Relaxed structures: La3YO

Hydrostatic pressure was applied to La3YO. The atoms and the lattice relaxed at each pressure.

La3YO (Pm-3m), relaxed in AM05 (VASP):
{"group": "Pm-3m", "cell": {"a": 5.104}, "sites": [["La", "3c", 0, 0.5, 0.5], ["O", "1b", 0.5, 0.5, 0.5], ["Y", "1a", 0, 0, 0]]}

La3YO (Pm-3m), relaxed in SCAN+rVV10 (VASP):
{"group": "Pm-3m", "cell": {"a": 5.163}, "sites": [["La", "3c", 0, 0.5, 0.5], ["O", "1b", 0.5, 0.5, 0.5], ["Y", "1a", 0, 0, 0]]}

La3YO (Pm-3m), at 0.5 GPa, relaxed in r2SCAN (our DFT code):
{"group": "Pm-3m", "cell": {"a": 5.177}, "sites": [["La", "3c", 0, 0.5, 0.5], ["O", "1b", 0.5, 0.5, 0.5], ["Y", "1a", 0, 0, 0]]}

La3YO (Pm-3m), at 0.5 GPa, relaxed in AM05 (VASP):
{"group": "Pm-3m", "cell": {"a": 5.088}, "sites": [["La", "3c", 0, 0.5, 0.5], ["O", "1b", 0.5, 0.5, 0.5], ["Y", "1a", 0, 0, 0]]}

La3YO (Pm-3m), at 0.5 GPa, relaxed in r2SCAN+SOC (our DFT code):
{"group": "Pm-3m", "cell": {"a": 5.176}, "sites": [["La", "3c", 0, 0.5, 0.5], ["O", "1b", 0.5, 0.5, 0.5], ["Y", "1a", 0, 0, 0]]}

La3YO (Pm-3m), at 0.5 GPa, relaxed in SCAN+rVV10 (VASP):
{"group": "Pm-3m", "cell": {"a": 5.148}, "sites": [["La", "3c", 0, 0.5, 0.5], ["O", "1b", 0.5, 0.5, 0.5], ["Y", "1a", 0, 0, 0]]}

La3YO (Pm-3m), at 0.5 GPa, relaxed in HSE06 (our DFT code):
{"group": "Pm-3m", "cell": {"a": 5.18}, "sites": [["La", "3c", 0, 0.5, 0.5], ["O", "1b", 0.5, 0.5, 0.5], ["Y", "1a", 0, 0, 0]]}

La3YO (Pm-3m), at 0.5 GPa, relaxed in LDA (CP2K):
{"group": "Pm-3m", "cell": {"a": 5.074}, "sites": [["La", "3c", 0, 0.5, 0.5], ["O", "1b", 0.5, 0.5, 0.5], ["Y", "1a", 0, 0, 0]]}

La3YO (Pm-3m), at 1 GPa, relaxed in r2SCAN (our DFT code):
{"group": "Pm-3m", "cell": {"a": 5.161}, "sites": [["La", "3c", 0, 0.5, 0.5], ["O", "1b", 0.5, 0.5, 0.5], ["Y", "1a", 0, 0, 0]]}

La3YO (Pm-3m), at 1 GPa, relaxed in PBEsol (our DFT code):
{"group": "Pm-3m", "cell": {"a": 5.065}, "sites": [["La", "3c", 0, 0.5, 0.5], ["O", "1b", 0.5, 0.5, 0.5], ["Y", "1a", 0, 0, 0]]}

La3YO (Pm-3m), at 1 GPa, relaxed in AM05 (VASP):
{"group": "Pm-3m", "cell": {"a": 5.074}, "sites": [["La", "3c", 0, 0.5, 0.5], ["O", "1b", 0.5, 0.5, 0.5], ["Y", "1a", 0, 0, 0]]}

La3YO (Pm-3m), at 1 GPa, relaxed in r2SCAN+SOC (our DFT code):
{"group": "Pm-3m", "cell": {"a": 5.161}, "sites": [["La", "3c", 0, 0.5, 0.5], ["O", "1b", 0.5, 0.5, 0.5], ["Y", "1a", 0, 0, 0]]}

La3YO (Pm-3m), at 1 GPa, relaxed in SCAN+rVV10 (VASP):
{"group": "Pm-3m", "cell": {"a": 5.133}, "sites": [["La", "3c", 0, 0.5, 0.5], ["O", "1b", 0.5, 0.5, 0.5], ["Y", "1a", 0, 0, 0]]}

La3YO (Pm-3m), at 1 GPa, relaxed in HSE06 (our DFT code):
{"group": "Pm-3m", "cell": {"a": 5.165}, "sites": [["La", "3c", 0, 0.5, 0.5], ["O", "1b", 0.5, 0.5, 0.5], ["Y", "1a", 0, 0, 0]]}

La3YO (Pm-3m), at 1 GPa, relaxed in LDA (CP2K):
{"group": "Pm-3m", "cell": {"a": 5.06}, "sites": [["La", "3c", 0, 0.5, 0.5], ["O", "1b", 0.5, 0.5, 0.5], ["Y", "1a", 0, 0, 0]]}

La3YO (Pm-3m), at 1.5 GPa, relaxed in r2SCAN (our DFT code):
{"group": "Pm-3m", "cell": {"a": 5.146}, "sites": [["La", "3c", 0, 0.5, 0.5], ["O", "1b", 0.5, 0.5, 0.5], ["Y", "1a", 0, 0, 0]]}

La3YO (Pm-3m), at 1.5 GPa, relaxed in PBEsol (our DFT code):
{"group": "Pm-3m", "cell": {"a": 5.051}, "sites": [["La", "3c", 0, 0.5, 0.5], ["O", "1b", 0.5, 0.5, 0.5], ["Y", "1a", 0, 0, 0]]}

La3YO (Pm-3m), at 1.5 GPa, relaxed in AM05 (VASP):
{"group": "Pm-3m", "cell": {"a": 5.06}, "sites": [["La", "3c", 0, 0.5, 0.5], ["O", "1b", 0.5, 0.5, 0.5], ["Y", "1a", 0, 0, 0]]}

La3YO (Pm-3m), at 1.5 GPa, relaxed in r2SCAN+SOC (our DFT code):
{"group": "Pm-3m", "cell": {"a": 5.146}, "sites": [["La", "3c", 0, 0.5, 0.5], ["O", "1b", 0.5, 0.5, 0.5], ["Y", "1a", 0, 0, 0]]}

La3YO (Pm-3m), at 1.5 GPa, relaxed in SCAN+rVV10 (VASP):
{"group": "Pm-3m", "cell": {"a": 5.119}, "sites": [["La", "3c", 0, 0.5, 0.5], ["O", "1b", 0.5, 0.5, 0.5], ["Y", "1a", 0, 0, 0]]}

La3YO (Pm-3m), at 1.5 GPa, relaxed in HSE06 (our DFT code):
{"group": "Pm-3m", "cell": {"a": 5.15}, "sites": [["La", "3c", 0, 0.5, 0.5], ["O", "1b", 0.5, 0.5, 0.5], ["Y", "1a", 0, 0, 0]]}

La3YO (Pm-3m), at 1.5 GPa, relaxed in LDA (CP2K):
{"group": "Pm-3m", "cell": {"a": 5.047}, "sites": [["La", "3c", 0, 0.5, 0.5], ["O", "1b", 0.5, 0.5, 0.5], ["Y", "1a", 0, 0, 0]]}

La3YO (Pm-3m), at 2 GPa, relaxed in r2SCAN (our DFT code):
{"group": "Pm-3m", "cell": {"a": 5.132}, "sites": [["La", "3c", 0, 0.5, 0.5], ["O", "1b", 0.5, 0.5, 0.5], ["Y", "1a", 0, 0, 0]]}

La3YO (Pm-3m), at 2 GPa, relaxed in PBEsol (our DFT code):
{"group": "Pm-3m", "cell": {"a": 5.038}, "sites": [["La", "3c", 0, 0.5, 0.5], ["O", "1b", 0.5, 0.5, 0.5], ["Y", "1a", 0, 0, 0]]}

La3YO (Pm-3m), at 2 GPa, relaxed in AM05 (VASP):
{"group": "Pm-3m", "cell": {"a": 5.046}, "sites": [["La", "3c", 0, 0.5, 0.5], ["O", "1b", 0.5, 0.5, 0.5], ["Y", "1a", 0, 0, 0]]}

La3YO (Pm-3m), at 2 GPa, relaxed in r2SCAN+SOC (our DFT code):
{"group": "Pm-3m", "cell": {"a": 5.131}, "sites": [["La", "3c", 0, 0.5, 0.5], ["O", "1b", 0.5, 0.5, 0.5], ["Y", "1a", 0, 0, 0]]}

La3YO (Pm-3m), at 2 GPa, relaxed in SCAN+rVV10 (VASP):
{"group": "Pm-3m", "cell": {"a": 5.106}, "sites": [["La", "3c", 0, 0.5, 0.5], ["O", "1b", 0.5, 0.5, 0.5], ["Y", "1a", 0, 0, 0]]}

La3YO (Pm-3m), at 2 GPa, relaxed in HSE06 (our DFT code):
{"group": "Pm-3m", "cell": {"a": 5.136}, "sites": [["La", "3c", 0, 0.5, 0.5], ["O", "1b", 0.5, 0.5, 0.5], ["Y", "1a", 0, 0, 0]]}

La3YO (Pm-3m), at 2 GPa, relaxed in LDA (CP2K):
{"group": "Pm-3m", "cell": {"a": 5.035}, "sites": [["La", "3c", 0, 0.5, 0.5], ["O", "1b", 0.5, 0.5, 0.5], ["Y", "1a", 0, 0, 0]]}
